Crystal record: Sc2HfTe4 (Cmmm)

Sc2HfTe4 was derived from Sc2HfS4 (Cmmm) by replacing S by Te.

The geometry is from r2SCAN (our DFT code, 500 eV cutoff) under symmetry constraints. Values from the hybrid HSE06 (our DFT code), PBEsol (our DFT code) and the machine-learned potential SevenNet-0 follow a separate relaxation.

Computing times, on virtual CPUs of a shared Intel Xeon server
Method | k-points | One run
r2SCAN (our DFT code) | 6×6×10 | 3.1 min on 1 CPU
r2SCAN (VASP) | 6×6×10 | not given
PBEsol (our DFT code) | 6×6×10 | 2.3 min on 1 CPU
r2SCAN (our DFT code, second run) | 6×6×10 | 2 min on 1 CPU
HSE06 (our DFT code) | 5×5×8 | 3.7 min on 8 CPUs
SevenNet-0 | n/a | under 1 s on 1 CPU
One run is the wall time to compute the 7-atom cell from scratch, at fixed geometry with those k-points, plus any analysis of its bands, orbitals and charges, which differs between methods.

HSE06 tends to make a metal's bands too wide and its moments too large, so a GGA is often nearer to measurement. The density of states is a broadened average over interpolated bands, and can be 20% or more from the value at the Fermi level itself.

The crystal is orthorhombic (Cmmm). Its primitive cell in extended XYZ format, in Å:
7
Lattice="4.1921 -5.7752 0 4.1921 5.7752 0 0 0 4.0642" pbc="T T T"
Te 2.095 0 0
Te 6.29 0 0
Te 4.192 -2.95 2.032
Te 4.192 2.95 2.032
Sc 2.096 2.888 0
Sc 2.096 -2.888 0
Hf 4.192 0 2.032

At 0 K, r2SCAN finds no imaginary vibration at the zone centre, though SevenNet-0 finds it unstable, with imaginary vibration at the zone centre (down to 36i cm⁻¹).

Formation energy (eV/atom): r2SCAN gives −1.224, HSE06 gives −1.213, PBEsol gives −1.072, SevenNet-0 gives −1.118
Volume per atom (Å³): r2SCAN gives 28.11, HSE06 gives 27.63, PBEsol gives 26.68, SevenNet-0 gives 27.98
Bulk modulus (GPa): HSE06 gives 52, PBEsol gives 54, SevenNet-0 gives 32
Density of states at E_F (states/eV per atom): r2SCAN gives 0.60, HSE06 gives 0.44, PBEsol gives 0.57
Shear modulus (GPa): HSE06 gives 35, PBEsol gives 34, SevenNet-0 gives 23
Debye temperature from elasticity (K): HSE06 gives 248, PBEsol gives 245, SevenNet-0 gives 202
Highest phonon at Γ (cm⁻¹): r2SCAN gives 226, HSE06 gives 235, PBEsol gives 241, SevenNet-0 gives 202

It has no band gap in r2SCAN, and the states at the Fermi level are mainly Sc d and Hf d. It has none in HSE06 either. Local-orbital vdW-DF2 in the program SIESTA disagrees on the volume per atom, giving 31.19 Å³.